Relaxed structures: WMoSe2Te2

In WMoSe2Te2, one Mo atom in 4 was replaced by Sb or Ta. All runs used one cell of 24 atoms, in which the atoms and the lattice relaxed.

Sb substituting for Mo in WMoSe2Te2 (P-6m2), 1 in 4, relaxed in rev-vdW-DF2 (VASP):
24
Lattice="6.7409 0.0941 0.0002 -3.289 5.9493 0.0005 0.0004 0.0016 14.2486" pbc="T T T"
Te 3.474 2.008 1.626
Te 0.04 2.042 1.801
Te -1.477 5.045 2.207
Te 1.54 4.834 2.385
Se -0.004 0.016 5.475
Se 3.367 0.074 5.482
Se -1.644 2.991 5.464
Se 1.725 3.026 5.476
W 0.032 2.004 7.122
W 3.414 2.059 7.122
W -1.609 4.975 7.122
W 1.76 5.02 7.122
Se -0.004 0.016 8.768
Se 3.367 0.074 8.761
Se -1.644 2.991 8.779
Se 1.725 3.025 8.768
Te 1.54 4.835 11.86
Te -1.477 5.047 12.038
Te 0.04 2.044 12.443
Te 3.474 2.01 12.618
Mo 1.631 3.322 14.246
Mo -1.566 3.411 14.246
Mo 0.276 5.639 14.247
Sb 3.16 5.716 14.247

Ta substituting for Mo in WMoSe2Te2 (P-6m2), 1 in 4, relaxed in rev-vdW-DF2 (VASP):
{"group": "P-6m2", "cell": {"a": 6.822, "c": 13.698}, "sites": [["Mo", "3j", 0.0016, 0.5008, 0], ["Se", "2g", 0, 0, 0.3794], ["Se", "6n", 0.5001, 0.0002, 0.3795], ["Ta", "1a", 0, 0, 0], ["Te", "2i", "2/3", "1/3", 0.1358], ["Te", "6n", 0.1686, 0.3371, 0.1392], ["W", "1f", "2/3", "1/3", 0.5], ["W", "3k", 0.1667, 0.3334, 0.5]]}
